Relaxed structures: Zr2CoSi

One point defect at a time was put into Zr2CoSi: Si vacancy; Zr vacancy (next to 4 Co and 3 Si). The perfect cell has 32 atoms. Its lattice was held, and the atoms relaxed.

Zr2CoSi (Pmc21), relaxed in PBEsol:
{"group": "Pmc2_1", "cell": {"a": 3.764, "b": 5.284, "c": 6.75}, "sites": [["Co", "2a", 0, 0.3855, 0.6244], ["Si", "2b", 0.5, 0.1219, 0.7103], ["Zr", "2a", 0, 0.1318, 0.9999], ["Zr", "2b", 0.5, 0.3852, 0.3508]]}

A neutral Si vacancy in Zr2CoSi (Pmc21), 32-atom cell, relaxed in r2SCAN:
31
Lattice="0 5.3308 6.8421 0 -5.3308 6.8421 7.5612 -5.3308 0" pbc="T T T"
Co 3.774 -2.074 0.791
Si 1.89 -0.663 1.461
Zr 5.694 -3.27 2.424
Zr 7.513 -6.031 3.395
Zr 3.829 -0.7 3.395
Co 0.002 -3.228 4.342
Co 3.779 -3.228 4.342
Co 0.072 1.956 4.396
Si 1.89 -4.665 4.86
Si 5.646 -4.679 4.853
Zr 5.624 -7.385 5.814
Zr 1.89 -2.074 5.822
Zr 5.718 -2.054 5.814
Zr 7.555 -4.609 6.823
Zr 3.787 0.722 6.823
Zr 0.007 -4.601 6.861
Zr 3.774 -4.601 6.861
Co 0.009 -2.061 7.612
Co 3.772 -2.061 7.612
Co 0.006 3.257 7.633
Si 1.89 -0.653 8.223
Si 5.683 -6.003 8.254
Si 5.659 -0.672 8.254
Zr 1.89 -3.282 9.319
Zr 5.648 -3.27 9.266
Zr 1.89 2.067 9.266
Zr 0.014 -0.674 10.23
Zr 3.767 -0.674 10.23
Co 3.709 -3.375 11.238
Si 5.695 -4.679 11.695
Zr 1.89 -2.02 12.642

A neutral Si vacancy in Zr2CoSi (Pmc21), 32-atom cell, relaxed in PBEsol:
31
Lattice="0 5.2845 6.7505 0 -5.2845 6.7505 7.527 -5.2845 0" pbc="T T T"
Co 3.759 -2.052 0.826
Si 1.882 -0.652 1.445
Zr 5.686 -3.237 2.384
Zr 7.485 -5.971 3.36
Zr 3.806 -0.686 3.36
Co 0.001 -3.205 4.28
Co 3.763 -3.205 4.28
Co 0.096 1.883 4.338
Si 1.882 -4.629 4.797
Si 5.612 -4.644 4.789
Zr 5.572 -7.316 5.723
Zr 1.882 -2.047 5.73
Zr 5.718 -2.032 5.723
Zr 0.004 0.712 6.718
Zr 3.76 0.712 6.718
Zr 0.009 -4.562 6.765
Zr 3.755 -4.562 6.765
Co 0.008 -2.034 7.516
Co 3.755 -2.034 7.516
Co 0.004 3.232 7.576
Si 5.658 -5.934 8.147
Si 1.882 -0.64 8.118
Si 5.633 -0.65 8.147
Zr 5.604 -3.237 9.134
Zr 1.882 2.041 9.129
Zr 1.882 -3.246 9.183
Zr 0.019 -0.655 10.09
Zr 3.745 -0.655 10.09
Co 3.668 -3.401 11.088
Si 5.679 -4.644 11.539
Zr 1.882 -1.993 12.46

A neutral Zr vacancy (next to 4 Co and 3 Si) in Zr2CoSi (Pmc21), 32-atom cell, relaxed in r2SCAN:
31
Lattice="0 5.3308 6.8421 0 -5.3308 6.8421 7.5612 -5.3308 0" pbc="T T T"
Co 3.794 -2.073 0.835
Si 1.89 -0.733 1.438
Zr 5.576 -3.269 2.411
Zr 0.007 -0.634 3.396
Zr 3.774 -0.634 3.396
Co 0.03 -3.261 4.342
Co 3.751 -3.261 4.342
Co 7.521 -3.275 4.311
Si 1.89 0.742 4.796
Si 1.89 -4.692 4.872
Si 5.614 -4.683 4.854
Zr 1.89 -2.014 5.738
Zr 5.683 -7.386 5.816
Zr 5.658 -2.055 5.816
Zr 0.001 0.704 6.803
Zr 3.779 0.704 6.803
Zr 0.028 -4.582 6.914
Zr 3.753 -4.582 6.914
Co 7.555 -7.374 7.699
Co 7.548 -2.073 7.677
Co 3.787 -2.043 7.699
Si 1.89 -0.706 8.221
Si 5.669 -5.99 8.27
Si 5.673 -0.66 8.27
Zr 5.766 -3.269 9.254
Zr 1.89 2.021 9.259
Zr 0.026 -0.792 10.235
Zr 3.755 -0.792 10.235
Co 3.821 -3.275 11.153
Si 5.728 -4.683 11.696
Zr 1.89 -2.064 12.706

A neutral Zr vacancy (next to 4 Co and 3 Si) in Zr2CoSi (Pmc21), 32-atom cell, relaxed in PBEsol:
31
Lattice="0 5.2845 6.7505 0 -5.2845 6.7505 7.527 -5.2845 0" pbc="T T T"
Co 3.775 -2.031 0.843
Si 1.882 -0.71 1.439
Zr 5.552 -3.248 2.365
Zr 7.521 -5.925 3.36
Zr 3.77 -0.64 3.36
Co 7.494 -3.263 4.211
Co 0.028 -3.244 4.277
Co 3.736 -3.244 4.277
Si 1.882 0.733 4.719
Si 1.882 -4.655 4.813
Si 5.589 -4.646 4.796
Zr 5.657 -7.32 5.733
Zr 1.882 -1.985 5.65
Zr 5.634 -2.035 5.733
Zr 0.008 0.699 6.707
Zr 3.756 0.699 6.707
Zr 0.027 -4.533 6.828
Zr 3.736 -4.533 6.828
Co 7.525 -7.318 7.615
Co 3.766 -2.034 7.615
Co 7.516 -2.031 7.594
Si 1.882 -0.692 8.115
Si 5.655 -5.931 8.16
Si 5.635 -0.647 8.16
Zr 5.739 -3.248 9.116
Zr 1.882 1.999 9.123
Zr 0.028 -0.786 10.11
Zr 3.736 -0.786 10.11
Co 3.797 -3.263 10.961
Si 5.701 -4.646 11.547
Zr 1.882 -2.04 12.534
